Relaxed structures from a DFT study of As on Zn's site in ZnO (P63mc)

They can include metastable forms, forms that only their symmetry keeps from distorting, and reference structures, such as a clean host or a free molecule. Many lattices were held, and may come from another functional.

A supercell with the defect (1 As, 36 O and 35 Zn atoms, charge +3), relaxed in r2SCAN:
72
Lattice="9.7223 0 0 4.8612 8.4198 0 0 0 10.4402" pbc="T T T"
Zn 3.345 1.934 0.029
Zn 6.386 1.934 0.029
As 9.727 1.874 0.017
Zn 8.004 4.737 0.029
Zn 11.45 4.737 0.029
Zn 6.483 7.371 0.028
Zn 12.97 7.372 0.028
Zn 9.726 7.487 0.026
O 9.72 1.87 1.742
O 3.234 1.875 1.965
O 6.483 1.875 1.965
O 4.858 4.676 1.953
O 8.096 4.669 1.965
O 11.344 4.669 1.965
O 6.472 7.483 1.965
O 9.72 7.482 1.987
O 12.968 7.483 1.965
Zn 4.858 0.927 2.633
Zn 3.254 3.749 2.637
Zn 6.461 3.749 2.637
Zn 4.858 6.526 2.637
Zn 8.104 6.549 2.633
Zn 11.334 6.549 2.633
Zn 1.733 0.866 2.662
Zn 7.982 0.865 2.662
Zn 9.719 3.874 2.662
O 1.618 0.941 4.589
O 4.864 0.942 4.594
O 8.109 0.941 4.589
O 3.24 3.742 4.596
O 6.488 3.742 4.596
O 9.725 3.739 4.589
O 8.101 6.549 4.594
O 11.349 6.549 4.594
O 4.864 6.555 4.596
Zn 3.258 1.883 5.224
Zn 6.471 1.883 5.224
Zn 9.726 1.874 5.197
Zn 4.865 4.68 5.211
Zn 8.091 4.688 5.224
Zn 11.361 4.688 5.225
Zn 6.484 7.47 5.224
Zn 9.726 7.487 5.21
Zn 12.967 7.47 5.224
O 3.234 1.867 7.223
O 6.482 1.867 7.223
O 9.72 1.869 7.212
O 4.859 4.676 7.19
O 8.103 4.674 7.223
O 11.336 4.674 7.223
O 6.479 7.487 7.223
O 9.72 7.482 7.189
O 12.96 7.487 7.223
Zn 1.624 0.929 7.692
Zn 8.091 0.929 7.691
Zn 9.719 3.748 7.692
Zn 4.857 0.917 7.797
Zn 3.25 3.747 7.795
Zn 6.465 3.746 7.795
Zn 4.858 6.531 7.796
Zn 8.112 6.554 7.797
Zn 11.326 6.554 7.798
O 4.865 0.925 9.796
O 3.237 3.74 9.786
O 6.492 3.74 9.786
O 4.864 6.559 9.786
O 8.115 6.557 9.796
O 11.336 6.557 9.796
O 1.416 1.058 9.894
O 8.313 1.058 9.895
O 9.726 3.505 9.894
Zn 4.865 4.68 10.423

A supercell with the defect (1 As, 96 O and 95 Zn atoms, charge +3), relaxed in r2SCAN:
192
Lattice="12.9631 0 0 6.4815 11.2264 0 0 0 15.6603" pbc="T T T"
Zn 3.358 1.935 0.034
Zn 9.606 1.936 0.033
As 12.963 1.871 0.008
Zn 11.23 4.747 0.033
Zn 14.698 4.747 0.033
Zn 12.964 7.503 0.006
Zn 8.105 10.158 0.033
Zn 17.822 10.158 0.033
Zn 11.36 10.282 0.006
Zn 14.569 10.282 0.006
O 12.963 1.871 1.736
O 3.231 1.876 1.97
O 6.481 1.872 1.954
O 9.731 1.877 1.97
O 4.855 4.674 1.958
O 8.106 4.674 1.959
O 11.341 4.667 1.97
O 14.583 4.667 1.97
O 6.481 7.488 1.959
O 9.72 7.483 1.953
O 12.963 7.478 1.976
O 16.205 7.483 1.954
O 8.091 10.294 1.97
O 11.337 10.293 1.976
O 14.588 10.293 1.976
O 17.834 10.295 1.97
Zn 4.886 0.929 2.626
Zn 8.076 0.93 2.626
Zn 6.48 3.744 2.608
Zn 3.261 3.754 2.645
Zn 9.699 3.754 2.645
Zn 4.863 6.546 2.608
Zn 8.098 6.546 2.608
Zn 11.333 6.573 2.626
Zn 14.591 6.573 2.626
Zn 6.48 9.328 2.645
Zn 9.739 9.335 2.626
Zn 16.186 9.335 2.626
Zn 12.963 9.355 2.619
Zn 1.737 0.866 2.679
Zn 11.224 0.866 2.678
Zn 12.962 3.878 2.678
O 1.604 0.946 4.593
O 4.854 0.94 4.588
O 8.111 0.94 4.588
O 11.361 0.947 4.593
O 3.236 3.74 4.599
O 6.482 3.742 4.578
O 9.728 3.74 4.599
O 12.964 3.724 4.593
O 11.344 6.541 4.588
O 14.584 6.541 4.588
O 4.861 6.551 4.578
O 8.104 6.551 4.578
O 6.482 9.362 4.599
O 9.716 9.362 4.588
O 12.964 9.356 4.587
O 16.212 9.362 4.588
Zn 6.483 1.876 5.227
Zn 4.869 4.683 5.226
Zn 8.096 4.683 5.226
Zn 6.483 7.478 5.226
Zn 9.721 7.484 5.227
Zn 12.964 7.487 5.228
Zn 16.208 7.484 5.227
Zn 11.345 10.291 5.228
Zn 14.584 10.291 5.228
Zn 3.25 1.877 5.252
Zn 9.716 1.877 5.252
Zn 12.964 1.873 5.29
Zn 11.336 4.684 5.252
Zn 14.593 4.684 5.252
Zn 8.103 10.283 5.253
Zn 17.826 10.283 5.252
O 3.235 1.87 7.219
O 6.481 1.87 7.199
O 9.727 1.87 7.219
O 4.859 4.677 7.199
O 8.103 4.677 7.199
O 11.346 4.674 7.219
O 14.579 4.674 7.219
O 6.481 7.486 7.199
O 9.722 7.485 7.199
O 12.962 7.481 7.2
O 16.203 7.485 7.199
O 8.1 10.296 7.22
O 11.34 10.292 7.2
O 14.586 10.292 7.2
O 17.825 10.296 7.219
O 12.963 1.871 7.253
Zn 4.866 0.932 7.83
Zn 8.095 0.933 7.83
Zn 3.246 3.745 7.837
Zn 6.481 3.742 7.823
Zn 9.716 3.745 7.837
Zn 4.86 6.549 7.823
Zn 8.101 6.549 7.823
Zn 11.341 6.555 7.83
Zn 14.583 6.555 7.83
Zn 6.481 9.348 7.838
Zn 9.727 9.351 7.831
Zn 12.963 9.355 7.819
Zn 16.198 9.352 7.831
Zn 1.631 0.929 7.862
Zn 11.331 0.929 7.862
Zn 12.962 3.754 7.861
O 4.865 0.935 9.815
O 8.1 0.935 9.815
O 3.242 3.743 9.825
O 6.482 3.74 9.805
O 9.721 3.743 9.825
O 4.86 6.55 9.805
O 8.105 6.551 9.805
O 11.343 6.552 9.815
O 14.584 6.552 9.815
O 6.482 9.354 9.826
O 9.726 9.354 9.815
O 12.964 9.356 9.8
O 16.202 9.354 9.815
O 1.631 0.93 9.857
O 11.333 0.93 9.857
O 12.963 3.754 9.857
Zn 3.267 1.879 10.428
Zn 6.482 1.875 10.425
Zn 9.698 1.879 10.428
Zn 12.964 1.872 10.38
Zn 4.873 4.684 10.42
Zn 8.092 4.685 10.42
Zn 11.324 4.697 10.428
Zn 14.604 4.696 10.428
Zn 6.482 7.472 10.42
Zn 9.72 7.483 10.426
Zn 12.964 7.493 10.42
Zn 16.208 7.483 10.425
Zn 8.109 10.265 10.428
Zn 11.351 10.288 10.42
Zn 14.578 10.288 10.42
Zn 17.819 10.266 10.429
O 3.244 1.873 12.447
O 6.481 1.872 12.416
O 9.718 1.874 12.447
O 12.962 1.87 12.436
O 4.866 4.68 12.409
O 8.096 4.68 12.409
O 11.337 4.679 12.447
O 14.588 4.679 12.447
O 6.481 7.476 12.41
O 9.721 7.483 12.417
O 12.963 7.486 12.409
O 16.205 7.483 12.416
O 8.1 10.284 12.447
O 11.344 10.289 12.409
O 14.581 10.289 12.409
O 17.825 10.285 12.447
Zn 1.633 0.927 12.869
Zn 11.329 0.927 12.87
Zn 12.962 3.757 12.869
Zn 4.879 0.922 13.02
Zn 8.083 0.922 13.02
Zn 6.481 3.743 13.023
Zn 3.264 3.755 13.02
Zn 9.696 3.756 13.02
Zn 4.861 6.547 13.023
Zn 8.101 6.547 13.023
Zn 11.345 6.57 13.02
Zn 14.581 6.57 13.02
Zn 6.48 9.325 13.02
Zn 9.742 9.346 13.02
Zn 16.183 9.346 13.02
Zn 12.963 9.355 13.026
O 4.843 0.923 15.014
O 8.121 0.923 15.014
O 3.236 3.739 15.013
O 6.482 3.73 15.012
O 9.727 3.74 15.014
O 11.363 6.54 15.014
O 14.564 6.539 15.014
O 4.851 6.555 15.012
O 8.113 6.555 15.012
O 6.482 9.359 15.014
O 9.724 9.377 15.014
O 12.964 9.356 15.015
O 16.203 9.377 15.014
O 1.412 1.055 15.112
O 11.551 1.055 15.112
O 12.963 3.502 15.112
Zn 6.482 1.863 15.639
Zn 4.888 4.693 15.645
Zn 8.076 4.693 15.645
Zn 6.482 7.453 15.645
Zn 9.73 7.489 15.638
Zn 16.198 7.488 15.638

A supercell with the defect (1 As, 36 O and 35 Zn atoms, charge +3), relaxed in HSE06 with r2SCAN's correction to the forces for the k-mesh:
72
Lattice="9.7644 0 0 4.8822 8.4562 0 0 0 10.4873" pbc="T T T"
Zn 3.356 1.946 0.033
Zn 6.416 1.946 0.033
As 9.768 1.882 0.017
Zn 8.036 4.753 0.033
Zn 11.5 4.753 0.032
Zn 6.506 7.403 0.033
Zn 13.03 7.403 0.033
Zn 9.768 7.519 0.025
O 9.763 1.878 1.734
O 3.25 1.884 1.976
O 6.511 1.884 1.976
O 4.88 4.696 1.966
O 8.132 4.691 1.976
O 11.394 4.691 1.976
O 6.502 7.515 1.976
O 9.764 7.516 1.996
O 13.025 7.514 1.976
Zn 4.88 0.93 2.645
Zn 8.143 6.58 2.645
Zn 11.383 6.579 2.645
Zn 1.747 0.868 2.672
Zn 8.012 0.866 2.672
Zn 3.27 3.766 2.65
Zn 6.491 3.767 2.65
Zn 9.762 3.897 2.672
Zn 4.881 6.555 2.65
O 1.626 0.942 4.606
O 4.883 0.943 4.616
O 8.141 0.942 4.607
O 3.254 3.758 4.619
O 6.514 3.759 4.618
O 9.766 3.756 4.606
O 4.884 6.581 4.619
O 8.137 6.577 4.615
O 11.396 6.577 4.616
Zn 3.273 1.891 5.245
Zn 6.495 1.892 5.245
Zn 9.766 1.881 5.201
Zn 4.885 4.7 5.24
Zn 8.123 4.709 5.245
Zn 11.411 4.708 5.245
Zn 6.512 7.499 5.245
Zn 9.767 7.519 5.24
Zn 13.022 7.499 5.245
O 9.762 1.877 7.227
O 4.88 4.696 7.229
O 9.762 7.515 7.23
O 3.248 1.875 7.255
O 6.51 1.875 7.254
O 8.139 4.695 7.254
O 11.385 4.694 7.254
O 6.508 7.519 7.254
O 13.016 7.519 7.254
Zn 1.628 0.935 7.702
Zn 8.128 0.934 7.7
Zn 9.76 3.761 7.703
Zn 4.879 0.924 7.838
Zn 3.263 3.763 7.833
Zn 6.495 3.763 7.833
Zn 4.879 6.562 7.833
Zn 8.147 6.582 7.838
Zn 11.376 6.581 7.838
O 4.885 0.935 9.849
O 3.251 3.757 9.836
O 6.519 3.757 9.836
O 4.885 6.586 9.836
O 8.146 6.583 9.849
O 11.388 6.583 9.849
O 1.408 1.07 9.944
O 8.362 1.07 9.946
O 9.767 3.503 9.944
Zn 4.885 4.7 10.474

A supercell with the defect (1 As, 36 O and 35 Zn atoms, charge +3), relaxed in PBEsol with r2SCAN's correction to the forces for the k-mesh:
72
Lattice="9.708 0 0 4.854 8.4074 0 0 0 10.449" pbc="T T T"
Zn 3.338 1.931 0.032
Zn 6.38 1.932 0.031
As 9.713 1.871 0.012
Zn 7.995 4.73 0.032
Zn 11.431 4.729 0.032
Zn 6.475 7.362 0.031
Zn 12.952 7.362 0.031
Zn 9.714 7.478 0.031
O 9.706 1.867 1.756
O 3.229 1.873 1.968
O 6.473 1.874 1.968
O 4.851 4.669 1.956
O 8.083 4.663 1.968
O 11.326 4.661 1.968
O 6.462 7.471 1.967
O 9.707 7.472 1.989
O 12.95 7.471 1.967
Zn 4.85 0.926 2.637
Zn 3.249 3.743 2.642
Zn 6.452 3.744 2.641
Zn 4.852 6.517 2.641
Zn 8.093 6.54 2.637
Zn 11.318 6.539 2.637
Zn 1.727 0.865 2.667
Zn 7.97 0.864 2.668
Zn 9.703 3.864 2.667
O 1.616 0.939 4.593
O 4.857 0.941 4.597
O 8.096 0.939 4.594
O 3.236 3.737 4.6
O 6.479 3.738 4.599
O 9.711 3.734 4.593
O 4.857 6.546 4.599
O 8.091 6.54 4.597
O 11.333 6.54 4.597
Zn 3.254 1.88 5.23
Zn 6.461 1.881 5.23
Zn 9.711 1.871 5.199
Zn 4.858 4.674 5.218
Zn 8.079 4.683 5.23
Zn 11.345 4.682 5.23
Zn 6.476 7.459 5.23
Zn 9.713 7.477 5.217
Zn 12.949 7.459 5.23
O 3.23 1.864 7.225
O 6.469 1.865 7.225
O 9.704 1.865 7.213
O 4.85 4.668 7.195
O 8.088 4.668 7.225
O 11.32 4.667 7.225
O 6.469 7.472 7.225
O 9.705 7.471 7.194
O 12.94 7.471 7.225
Zn 1.621 0.925 7.693
Zn 8.076 0.925 7.693
Zn 9.703 3.742 7.693
Zn 4.849 0.915 7.809
Zn 3.245 3.741 7.805
Zn 6.455 3.741 7.805
Zn 4.85 6.521 7.805
Zn 8.1 6.544 7.808
Zn 11.308 6.543 7.808
O 4.858 0.925 9.804
O 3.232 3.735 9.792
O 6.483 3.736 9.793
O 4.858 6.549 9.792
O 8.106 6.549 9.803
O 11.319 6.548 9.804
O 1.43 1.046 9.89
O 8.284 1.046 9.891
O 9.711 3.519 9.89
Zn 4.858 4.674 10.437
